Relaxed structures: Zr2SnPtSe8

Biaxial strain was applied to Zr2SnPtSe8 in the (0001) plane. Positive strain is tensile. The atoms and the rest of the lattice relaxed, so that the only stress is the imposed one.

Zr2SnPtSe8 (P3m1), relaxed in BEEF-vdW (VASP):
{"group": "P3m1", "cell": {"a": 3.823, "c": 26.074}, "sites": [["Pt", "1a", 0, 0, 0.7488], ["Se", "1b", "1/3", "2/3", 0.0545], ["Se", "1b", "1/3", "2/3", 0.3123], ["Se", "1b", "1/3", "2/3", 0.5683], ["Se", "1b", "1/3", "2/3", 0.7985], ["Se", "1c", "2/3", "1/3", 0.1908], ["Se", "1c", "2/3", "1/3", 0.4468], ["Se", "1c", "2/3", "1/3", 0.699], ["Se", "1c", "2/3", "1/3", 0.9298], ["Sn", "1a", 0, 0, 0.9922], ["Zr", "1a", 0, 0, 0.2516], ["Zr", "1a", 0, 0, 0.5076]]}

Zr2SnPtSe8 (P3m1), +1% biaxial strain in the (0001) plane, relaxed in r2SCAN+D3(BJ) (our DFT code):
{"group": "P3m1", "cell": {"a": 3.812, "c": 23.741}, "sites": [["Pt", "1a", 0, 0, 0.7502], ["Se", "1b", "1/3", "2/3", 0.0561], ["Se", "1b", "1/3", "2/3", 0.3161], ["Se", "1b", "1/3", "2/3", 0.5752], ["Se", "1b", "1/3", "2/3", 0.8029], ["Se", "1c", "2/3", "1/3", 0.185], ["Se", "1c", "2/3", "1/3", 0.4441], ["Se", "1c", "2/3", "1/3", 0.6974], ["Se", "1c", "2/3", "1/3", 0.923], ["Sn", "1a", 0, 0, 0.9896], ["Zr", "1a", 0, 0, 0.2506], ["Zr", "1a", 0, 0, 0.5096]]}

Zr2SnPtSe8 (P3m1), +1% biaxial strain in the (0001) plane, relaxed in rVV10 (our DFT code):
{"group": "P3m1", "cell": {"a": 3.882, "c": 23.455}, "sites": [["Pt", "1a", 0, 0, 0.7515], ["Se", "1b", "1/3", "2/3", 0.0574], ["Se", "1b", "1/3", "2/3", 0.3169], ["Se", "1b", "1/3", "2/3", 0.5777], ["Se", "1b", "1/3", "2/3", 0.8063], ["Se", "1c", "2/3", "1/3", 0.1829], ["Se", "1c", "2/3", "1/3", 0.4435], ["Se", "1c", "2/3", "1/3", 0.6967], ["Se", "1c", "2/3", "1/3", 0.9185], ["Sn", "1a", 0, 0, 0.9883], ["Zr", "1a", 0, 0, 0.2499], ["Zr", "1a", 0, 0, 0.5103]]}

Zr2SnPtSe8 (P3m1), +1% biaxial strain in the (0001) plane, relaxed in BEEF-vdW (VASP):
{"group": "P3m1", "cell": {"a": 3.861, "c": 25.846}, "sites": [["Pt", "1a", 0, 0, 0.7492], ["Se", "1b", "1/3", "2/3", 0.0542], ["Se", "1b", "1/3", "2/3", 0.312], ["Se", "1b", "1/3", "2/3", 0.5684], ["Se", "1b", "1/3", "2/3", 0.7986], ["Se", "1c", "2/3", "1/3", 0.1908], ["Se", "1c", "2/3", "1/3", 0.4471], ["Se", "1c", "2/3", "1/3", 0.6997], ["Se", "1c", "2/3", "1/3", 0.9292], ["Sn", "1a", 0, 0, 0.9917], ["Zr", "1a", 0, 0, 0.2514], ["Zr", "1a", 0, 0, 0.5077]]}

Zr2SnPtSe8 (P3m1), +1% biaxial strain in the (0001) plane, relaxed in HSE06+D3(BJ) (our DFT code):
{"group": "P3m1", "cell": {"a": 3.763, "c": 22.749}, "sites": [["Pt", "1a", 0, 0, 0.7511], ["Se", "1b", "1/3", "2/3", 0.0569], ["Se", "1b", "1/3", "2/3", 0.3187], ["Se", "1b", "1/3", "2/3", 0.5793], ["Se", "1b", "1/3", "2/3", 0.8057], ["Se", "1c", "2/3", "1/3", 0.1817], ["Se", "1c", "2/3", "1/3", 0.4423], ["Se", "1c", "2/3", "1/3", 0.6964], ["Se", "1c", "2/3", "1/3", 0.9189], ["Sn", "1a", 0, 0, 0.9879], ["Zr", "1a", 0, 0, 0.2503], ["Zr", "1a", 0, 0, 0.5108]]}

Zr2SnPtSe8 (P3m1), +2% biaxial strain in the (0001) plane, relaxed in r2SCAN+D3(BJ) (our DFT code):
{"group": "P3m1", "cell": {"a": 3.849, "c": 23.529}, "sites": [["Pt", "1a", 0, 0, 0.751], ["Se", "1b", "1/3", "2/3", 0.055], ["Se", "1b", "1/3", "2/3", 0.3156], ["Se", "1b", "1/3", "2/3", 0.5758], ["Se", "1b", "1/3", "2/3", 0.8033], ["Se", "1c", "2/3", "1/3", 0.1848], ["Se", "1c", "2/3", "1/3", 0.445], ["Se", "1c", "2/3", "1/3", 0.6985], ["Se", "1c", "2/3", "1/3", 0.9218], ["Sn", "1a", 0, 0, 0.9885], ["Zr", "1a", 0, 0, 0.2502], ["Zr", "1a", 0, 0, 0.5103]]}

Zr2SnPtSe8 (P3m1), +2% biaxial strain in the (0001) plane, relaxed in rVV10 (our DFT code):
{"group": "P3m1", "cell": {"a": 3.92, "c": 23.236}, "sites": [["Pt", "1a", 0, 0, 0.7522], ["Se", "1b", "1/3", "2/3", 0.0566], ["Se", "1b", "1/3", "2/3", 0.3165], ["Se", "1b", "1/3", "2/3", 0.5782], ["Se", "1b", "1/3", "2/3", 0.8067], ["Se", "1c", "2/3", "1/3", 0.1827], ["Se", "1c", "2/3", "1/3", 0.4443], ["Se", "1c", "2/3", "1/3", 0.6977], ["Se", "1c", "2/3", "1/3", 0.9173], ["Sn", "1a", 0, 0, 0.9874], ["Zr", "1a", 0, 0, 0.2496], ["Zr", "1a", 0, 0, 0.5109]]}

Zr2SnPtSe8 (P3m1), +2% biaxial strain in the (0001) plane, relaxed in BEEF-vdW (VASP):
{"group": "P3m1", "cell": {"a": 3.9, "c": 25.509}, "sites": [["Pt", "1a", 0, 0, 0.7509], ["Se", "1b", "1/3", "2/3", 0.0513], ["Se", "1b", "1/3", "2/3", 0.3115], ["Se", "1b", "1/3", "2/3", 0.5706], ["Se", "1b", "1/3", "2/3", 0.8003], ["Se", "1c", "2/3", "1/3", 0.1901], ["Se", "1c", "2/3", "1/3", 0.4491], ["Se", "1c", "2/3", "1/3", 0.7016], ["Se", "1c", "2/3", "1/3", 0.9256], ["Sn", "1a", 0, 0, 0.9885], ["Zr", "1a", 0, 0, 0.2508], ["Zr", "1a", 0, 0, 0.5098]]}

Zr2SnPtSe8 (P3m1), +2% biaxial strain in the (0001) plane, relaxed in HSE06+D3(BJ) (our DFT code):
{"group": "P3m1", "cell": {"a": 3.8, "c": 22.545}, "sites": [["Pt", "1a", 0, 0, 0.752], ["Se", "1b", "1/3", "2/3", 0.0557], ["Se", "1b", "1/3", "2/3", 0.3182], ["Se", "1b", "1/3", "2/3", 0.58], ["Se", "1b", "1/3", "2/3", 0.8062], ["Se", "1c", "2/3", "1/3", 0.1814], ["Se", "1c", "2/3", "1/3", 0.4432], ["Se", "1c", "2/3", "1/3", 0.6976], ["Se", "1c", "2/3", "1/3", 0.9176], ["Sn", "1a", 0, 0, 0.9867], ["Zr", "1a", 0, 0, 0.2499], ["Zr", "1a", 0, 0, 0.5115]]}

Zr2SnPtSe8 (P3m1), +3% biaxial strain in the (0001) plane, relaxed in r2SCAN+D3(BJ) (our DFT code):
{"group": "P3m1", "cell": {"a": 3.887, "c": 23.31}, "sites": [["Pt", "1a", 0, 0, 0.7518], ["Se", "1b", "1/3", "2/3", 0.0539], ["Se", "1b", "1/3", "2/3", 0.3151], ["Se", "1b", "1/3", "2/3", 0.5765], ["Se", "1b", "1/3", "2/3", 0.8038], ["Se", "1c", "2/3", "1/3", 0.1846], ["Se", "1c", "2/3", "1/3", 0.4459], ["Se", "1c", "2/3", "1/3", 0.6997], ["Se", "1c", "2/3", "1/3", 0.9205], ["Sn", "1a", 0, 0, 0.9873], ["Zr", "1a", 0, 0, 0.2499], ["Zr", "1a", 0, 0, 0.5111]]}

Zr2SnPtSe8 (P3m1), +3% biaxial strain in the (0001) plane, relaxed in rVV10 (our DFT code):
{"group": "P3m1", "cell": {"a": 3.958, "c": 23.019}, "sites": [["Pt", "1a", 0, 0, 0.7528], ["Se", "1b", "1/3", "2/3", 0.0558], ["Se", "1b", "1/3", "2/3", 0.3161], ["Se", "1b", "1/3", "2/3", 0.5787], ["Se", "1b", "1/3", "2/3", 0.807], ["Se", "1c", "2/3", "1/3", 0.1825], ["Se", "1c", "2/3", "1/3", 0.4451], ["Se", "1c", "2/3", "1/3", 0.6987], ["Se", "1c", "2/3", "1/3", 0.9162], ["Sn", "1a", 0, 0, 0.9865], ["Zr", "1a", 0, 0, 0.2493], ["Zr", "1a", 0, 0, 0.5114]]}

Zr2SnPtSe8 (P3m1), +3% biaxial strain in the (0001) plane, relaxed in BEEF-vdW (VASP):
{"group": "P3m1", "cell": {"a": 3.938, "c": 25.174}, "sites": [["Pt", "1a", 0, 0, 0.753], ["Se", "1b", "1/3", "2/3", 0.0491], ["Se", "1b", "1/3", "2/3", 0.311], ["Se", "1b", "1/3", "2/3", 0.5719], ["Se", "1b", "1/3", "2/3", 0.8022], ["Se", "1c", "2/3", "1/3", 0.1893], ["Se", "1c", "2/3", "1/3", 0.4502], ["Se", "1c", "2/3", "1/3", 0.7037], ["Se", "1c", "2/3", "1/3", 0.9226], ["Sn", "1a", 0, 0, 0.9859], ["Zr", "1a", 0, 0, 0.2501], ["Zr", "1a", 0, 0, 0.511]]}

Zr2SnPtSe8 (P3m1), +3% biaxial strain in the (0001) plane, relaxed in HSE06+D3(BJ) (our DFT code):
{"group": "P3m1", "cell": {"a": 3.837, "c": 22.335}, "sites": [["Pt", "1a", 0, 0, 0.7529], ["Se", "1b", "1/3", "2/3", 0.0544], ["Se", "1b", "1/3", "2/3", 0.3177], ["Se", "1b", "1/3", "2/3", 0.5807], ["Se", "1b", "1/3", "2/3", 0.8067], ["Se", "1c", "2/3", "1/3", 0.1812], ["Se", "1c", "2/3", "1/3", 0.4441], ["Se", "1c", "2/3", "1/3", 0.6989], ["Se", "1c", "2/3", "1/3", 0.9162], ["Sn", "1a", 0, 0, 0.9854], ["Zr", "1a", 0, 0, 0.2495], ["Zr", "1a", 0, 0, 0.5123]]}

Zr2SnPtSe8 (P3m1), +3% biaxial strain in the (0001) plane, other dimensions held, relaxed in r2SCAN+D3(BJ) (our DFT code):
{"group": "P3m1", "cell": {"a": 3.887, "c": 23.947}, "sites": [["Pt", "1a", 0, 0, 0.751], ["Se", "1b", "1/3", "2/3", 0.0529], ["Se", "1b", "1/3", "2/3", 0.3141], ["Se", "1b", "1/3", "2/3", 0.5746], ["Se", "1b", "1/3", "2/3", 0.8019], ["Se", "1c", "2/3", "1/3", 0.1867], ["Se", "1c", "2/3", "1/3", 0.4471], ["Se", "1c", "2/3", "1/3", 0.7001], ["Se", "1c", "2/3", "1/3", 0.9227], ["Sn", "1a", 0, 0, 0.9879], ["Zr", "1a", 0, 0, 0.2504], ["Zr", "1a", 0, 0, 0.5108]]}

Zr2SnPtSe8 (P3m1), +3% biaxial strain in the (0001) plane, other dimensions held, relaxed in rVV10 (our DFT code):
{"group": "P3m1", "cell": {"a": 3.958, "c": 23.673}, "sites": [["Pt", "1a", 0, 0, 0.7527], ["Se", "1b", "1/3", "2/3", 0.0539], ["Se", "1b", "1/3", "2/3", 0.3148], ["Se", "1b", "1/3", "2/3", 0.577], ["Se", "1b", "1/3", "2/3", 0.8057], ["Se", "1c", "2/3", "1/3", 0.1845], ["Se", "1c", "2/3", "1/3", 0.4467], ["Se", "1c", "2/3", "1/3", 0.6998], ["Se", "1c", "2/3", "1/3", 0.9176], ["Sn", "1a", 0, 0, 0.9861], ["Zr", "1a", 0, 0, 0.2496], ["Zr", "1a", 0, 0, 0.5116]]}

Zr2SnPtSe8 (P3m1), +3% biaxial strain in the (0001) plane, other dimensions held, relaxed in BEEF-vdW (VASP):
{"group": "P3m1", "cell": {"a": 3.938, "c": 26.048}, "sites": [["Pt", "1a", 0, 0, 0.7495], ["Se", "1b", "1/3", "2/3", 0.0527], ["Se", "1b", "1/3", "2/3", 0.3103], ["Se", "1b", "1/3", "2/3", 0.5664], ["Se", "1b", "1/3", "2/3", 0.7971], ["Se", "1c", "2/3", "1/3", 0.1926], ["Se", "1c", "2/3", "1/3", 0.4487], ["Se", "1c", "2/3", "1/3", 0.7018], ["Se", "1c", "2/3", "1/3", 0.9304], ["Sn", "1a", 0, 0, 0.9916], ["Zr", "1a", 0, 0, 0.2515], ["Zr", "1a", 0, 0, 0.5075]]}

Zr2SnPtSe8 (P3m1), +3% biaxial strain in the (0001) plane, other dimensions held, relaxed in HSE06+D3(BJ) (our DFT code):
{"group": "P3m1", "cell": {"a": 3.837, "c": 22.946}, "sites": [["Pt", "1a", 0, 0, 0.7517], ["Se", "1b", "1/3", "2/3", 0.0536], ["Se", "1b", "1/3", "2/3", 0.317], ["Se", "1b", "1/3", "2/3", 0.5788], ["Se", "1b", "1/3", "2/3", 0.8044], ["Se", "1c", "2/3", "1/3", 0.1835], ["Se", "1c", "2/3", "1/3", 0.4452], ["Se", "1c", "2/3", "1/3", 0.6988], ["Se", "1c", "2/3", "1/3", 0.9185], ["Sn", "1a", 0, 0, 0.9861], ["Zr", "1a", 0, 0, 0.2503], ["Zr", "1a", 0, 0, 0.5119]]}
